Relaxed structures: WMoN

Films of WMoN with (100) faces were cut to different thicknesses. Each has the bulk's composition, and bare surfaces. The in-plane lattice was held at the bulk's, and all atoms relaxed.

The (100) surface of WMoN (I-4m2), 4.2 Å film, relaxed in r2SCAN (VASP):
12
Lattice="4.2777 0 0 0 7.9028 0 0 0 15.1163" pbc="T T F"
N 2.139 0.032 6.346
N 0 5.899 6.312
Mo 0 0.354 6.494
W 2.139 5.637 6.506
Mo 0 3.725 6.705
W 2.139 2.135 6.772
W 0 6.086 8.345
Mo 2.139 7.676 8.411
W 0 1.686 8.61
Mo 2.139 4.305 8.622
N 2.139 1.947 8.805
N 0 3.984 8.77

The (100) surface of WMoN (I-4m2), 6.3 Å film, relaxed in r2SCAN (VASP):
18
Lattice="4.2777 0 0 0 7.9028 0 0 0 17.2325" pbc="T T F"
N 2.139 0.141 6.274
N 0 5.81 6.379
Mo 0 0.061 6.554
W 2.139 2.136 6.592
Mo 0 3.696 6.563
W 2.139 5.961 6.605
W 0 1.717 8.616
N 2.139 1.985 8.616
N 0 3.924 8.616
Mo 2.139 4.217 8.616
W 0 6.023 8.616
Mo 2.139 7.773 8.616
W 2.139 2.136 10.64
W 2.139 5.961 10.627
Mo 0 0.061 10.679
Mo 0 3.696 10.669
N 0 5.81 10.854
N 2.139 0.141 10.958

The (100) surface of WMoN (I-4m2), 8.5 Å film, relaxed in r2SCAN (VASP):
24
Lattice="4.2777 0 0 0 7.9028 0 0 0 19.3488" pbc="T T F"
N 2.139 0.106 6.244
N 0 5.796 6.356
Mo 0 0.067 6.54
Mo 0 3.665 6.515
W 2.139 2.105 6.588
W 2.139 5.945 6.603
N 0 3.948 8.549
W 0 6.046 8.527
W 0 1.793 8.559
N 2.139 2.013 8.604
Mo 2.139 7.804 8.626
Mo 2.139 4.178 8.651
Mo 0 0.227 10.698
Mo 0 3.853 10.723
N 0 5.964 10.745
W 2.139 2.094 10.822
W 2.139 5.745 10.79
N 2.139 7.899 10.8
W 0 1.994 12.745
Mo 2.139 4.019 12.809
W 0 6.056 12.76
Mo 2.139 7.616 12.833
N 2.139 1.844 12.992
N 0 4.058 13.105
